Relaxed structures: MoReS2Se2

Biaxial strain was applied to MoReS2Se2 in the (0001) plane. Positive strain is tensile. Indices refer to the conventional cell of the ordered crystal (P-6m2). The atoms and the rest of the lattice relaxed, so that the only stress is the imposed one.

MoReS2Se2 (P-6m2), -1.6% biaxial strain in the (0001) plane, relaxed in PBE+D3(BJ) (VASP):
{"group": "P-6m2", "cell": {"a": 3.102, "c": 12.676}, "sites": [["Mo", "1e", "2/3", "1/3", 0], ["Re", "1d", "1/3", "2/3", 0.5], ["S", "2h", "1/3", "2/3", 0.1251], ["Se", "2i", "2/3", "1/3", 0.3584]]}

MoReS2Se2 (P-6m2), -0.8% biaxial strain in the (0001) plane, relaxed in PBE+D3(BJ) (VASP):
{"group": "P-6m2", "cell": {"a": 3.128, "c": 12.619}, "sites": [["Mo", "1e", "2/3", "1/3", 0], ["Re", "1d", "1/3", "2/3", 0.5], ["S", "2h", "1/3", "2/3", 0.1249], ["Se", "2i", "2/3", "1/3", 0.3588]]}

MoReS2Se2 (P-6m2), +0.8% biaxial strain in the (0001) plane, relaxed in PBE+D3(BJ) (VASP):
{"group": "P-6m2", "cell": {"a": 3.178, "c": 12.459}, "sites": [["Mo", "1e", "2/3", "1/3", 0], ["Re", "1d", "1/3", "2/3", 0.5], ["S", "2h", "1/3", "2/3", 0.1252], ["Se", "2i", "2/3", "1/3", 0.3597]]}

MoReS2Se2 (P-6m2), +1.6% biaxial strain in the (0001) plane, relaxed in PBE+D3(BJ) (VASP):
{"group": "P-6m2", "cell": {"a": 3.203, "c": 12.372}, "sites": [["Mo", "1e", "2/3", "1/3", 0], ["Re", "1d", "1/3", "2/3", 0.5], ["S", "2h", "1/3", "2/3", 0.1254], ["Se", "2i", "2/3", "1/3", 0.3603]]}

MoReS2Se2 (P-6m2), +1.6% biaxial strain in the (0001) plane, other dimensions held, relaxed in PBE+D3(BJ) (VASP):
{"group": "P-6m2", "cell": {"a": 3.203, "c": 12.547}, "sites": [["Mo", "1e", "2/3", "1/3", 0], ["Re", "1d", "1/3", "2/3", 0.5], ["S", "2h", "1/3", "2/3", 0.1238], ["Se", "2i", "2/3", "1/3", 0.3618]]}
